Trigonal WTi3Se5Te2S from first principles

WTi3Se5Te2S was modelled from WMo3Se5Te3 (P3m1; itself made from MoSe2 by substitution) by replacing Mo by Ti, then replacing 33.3% of the Te by S in an ordered pattern.

The geometry is from rVV10 (our DFT code, 420 eV cutoff) under symmetry constraints. Single-point runs followed with rSCAN (VASP).

Computing times, on virtual CPUs of a shared Intel Xeon (Granite Rapids) server
Method | k-points | One run
rVV10 (our DFT code) | 10×10×1 | 2.2 min on 1 CPU
rSCAN (VASP) | 10×10×1 | not given
One run is the wall time to compute the 12-atom cell from scratch, at fixed geometry with those k-points, plus any analysis of its bands, orbitals and charges, which differs between methods.

The density of states is a broadened average over interpolated bands, and can be 20% or more from the value at the Fermi level itself. The formation energy's elemental references include the S8 molecule. The geometry comes from the rVV10 functional, which tends to make lattice constants too large, by up to about 3%.

Property | Method and value
Formation energy (eV/atom) | rVV10 gives −0.724
Volume per atom (Å³) | rVV10 gives 23.24
Density of states within 0.4 eV of E_F (states/eV per atom) | rVV10 gives 0.49, rSCAN gives 0.41

It has no band gap in rVV10, and the states at the Fermi level are mainly Ti d and Te p.

Its rVV10 energy of mixing from WTi3Se5Te3 and WTi3Se5S3 in the P3m1 structure is +18 meV/atom.

The crystal is trigonal, P3m1 (No. 156), with a = 3.490 Å, c = 26.439 Å. Its sites are Se 1a (0, 0, 0.3252), 1a (0, 0, 0.9279), 1b (1/3, 2/3, 0.6846), 1a (0, 0, 0.8043), 1b (1/3, 2/3, 0.5610); Ti 1a (0, 0, 0.1252), 1b (1/3, 2/3, 0.8657), 1a (0, 0, 0.6229); S 1a (0, 0, 0.4441); Te 1b (1/3, 2/3, 0.1979), 1b (1/3, 2/3, 0.0530); W 1b (1/3, 2/3, 0.3882).